Crystal record: MnNi2O6 (P-31m)

This crystal was built from MnPd2O6 (P-31m) by replacing Pd by Ni.

Structure relaxed by r2SCAN+rVV10 in our DFT code. Also run on that structure: the hybrid HSE06 (VASP) and MGGAC (VASP). Relaxed separately: rVV10 (our DFT code).

Computing times, on virtual CPUs of a shared AMD EPYC server
Method | k-points | One run
r2SCAN+rVV10 (our DFT code) | 5×5×6 | 40 s on 1 CPU
r2SCAN+rVV10 (VASP) | 5×5×6 | not given
rVV10 (our DFT code) | 5×5×6 | 21 s on 1 CPU
MGGAC (VASP) | 5×5×6 | not given
HSE06 (VASP) | 3×3×3 | not given
B3LYP (our DFT code) | 3×3×3 | 40 s on 1 CPU
PBEsol+DMFT (w2dynamics) | 10×10×10 | not given
One run is the wall time to compute the 9-atom cell from scratch, at fixed geometry with those k-points, plus any analysis of its bands, orbitals and charges, which differs between methods. DMFT's k-points and times are for primitive cells, which can have fewer atoms, and one run covers its bands and all the iterations of its loop.

The formation energy's elemental references include antiferromagnetic fcc Mn. MGGAC is a meta-GGA whose exchange comes from a model hole and depends on the kinetic energy density alone. Bulk MnNi2O6 was computed with parallel spins. At its relaxed geometry under rVV10, the lower of two antiparallel starts ends within 15 meV per magnetic atom, so the true order is left open.

Trigonal, P-31m (No. 162), with a = 4.839 Å, c = 4.393 Å
O 6k (0, 0.3372, 0.216)
Mn 1a (0, 0, 0)
Ni 2c (1/3, 2/3, 0)

Mn has 6 O at 1.89 Å; Ni has 6 O at 1.86 Å.

Property | r2SCAN+rVV10 | HSE06 | rVV10 | MGGAC
Band gap (eV) | 1.02 | 2.25 | 0.38 | 1.33
Formation energy (eV/atom) | −1.271 | n/a | −1.166 | n/a
Spin moment per atom (μB) | 0.33 | 0.33 | 0.33 | 0.33
Volume per atom (Å³) | 9.90 | n/a | 10.25 | n/a
Bulk modulus (GPa) | n/a | n/a | 76 | n/a
Harmonic-mean electron mass (m_e) | 1.098 | n/a | 1.024 | 1.095
Harmonic-mean hole mass (m_e) | 3.20 | n/a | 3.24 | n/a
Shear modulus (GPa) | n/a | n/a | 43 | n/a

In r2SCAN+rVV10 the valence edge is mainly O p and Ni d; the conduction edge is mainly Ni d and O p. In VASP, r2SCAN+rVV10 gives a band gap of 0.91 eV. Dynamical mean-field theory (PBEsol+DMFT in w2dynamics; U = 6.8 eV and J = 0.76 eV on Mn d; U = 8.9 eV and J = 0.93 eV on Ni d; a static U of 8 eV on O p) describes the paramagnet at 600 K. Such results depend on U and J, and a gap is typically 0.6 eV off. The paramagnet is an insulator, whose states are 54% Mn and Ni d just below the gap and 55% just above. It has a gap of about 0.9 eV and unscreened d moments of up to 2.8 μB.

At 0 K, r2SCAN+rVV10 finds no imaginary vibration at the zone centre.